Crystal record: B4As3P (P-43m)

This crystal was built from BP (F-43m) by replacing 75% of the P by As in an ordered pattern.

Structure relaxed by PBEsol in the program VASP. Relaxed separately: the machine-learned potential MACE-MPA-0 and r2SCAN (VASP).

Computing times, on virtual CPUs of a shared Intel Xeon server
Method | k-points | One run
PBEsol (VASP) | 6×6×6 | 19 s on 1 CPU
r2SCAN (VASP) | 6×6×6 | 74 s on 1 CPU
MACE-MPA-0 | n/a | under 1 s on 1 CPU
One run is the wall time to compute the 8-atom cell from scratch, at fixed geometry with those k-points, plus any analysis of its bands, orbitals and charges, which differs between methods.

The formation energy's elemental references include orthorhombic P. The hardness isn't simulated, but is estimated as 0.151 times the shear modulus, by Teter's empirical rule. In tests on known covalent crystals, that was typically within 20% of the measured hardness, and at times 50% off. It leaves out the hardening of real samples by alloying, dopants and other defects.

data_B4As3P
_symmetry_space_group_name_H-M 'P-43m'
_symmetry_Int_Tables_number 215
_cell_length_a 4.712
_cell_length_b 4.712
_cell_length_c 4.712
_cell_angle_alpha 90
_cell_angle_beta 90
_cell_angle_gamma 90
loop_
_atom_site_label
_atom_site_fract_x
_atom_site_fract_y
_atom_site_fract_z
B1 0.2432 0.2432 0.2432
As1 0 0.5 0.5
P1 0 0 0

Band gap (eV): PBEsol gives 1.06, r2SCAN gives 1.36
Formation energy (eV/atom): PBEsol gives −0.119, MACE-MPA-0 gives −0.120, r2SCAN gives −0.193
Volume per atom (Å³): PBEsol gives 13.08, MACE-MPA-0 gives 13.29, r2SCAN gives 13.16
Bulk modulus (GPa): PBEsol gives 148, MACE-MPA-0 gives 174, r2SCAN gives 149
Vickers hardness estimate (GPa): PBEsol gives 20.4, MACE-MPA-0 gives 12.6, r2SCAN gives 21.9

In PBEsol the gap is indirect; the valence edge is mainly B p and As p.

At 0 K, PBEsol finds no imaginary vibration at the zone centre. Its PBEsol energy of mixing from BP and BAs in the F-43m structure is +11 meV/atom.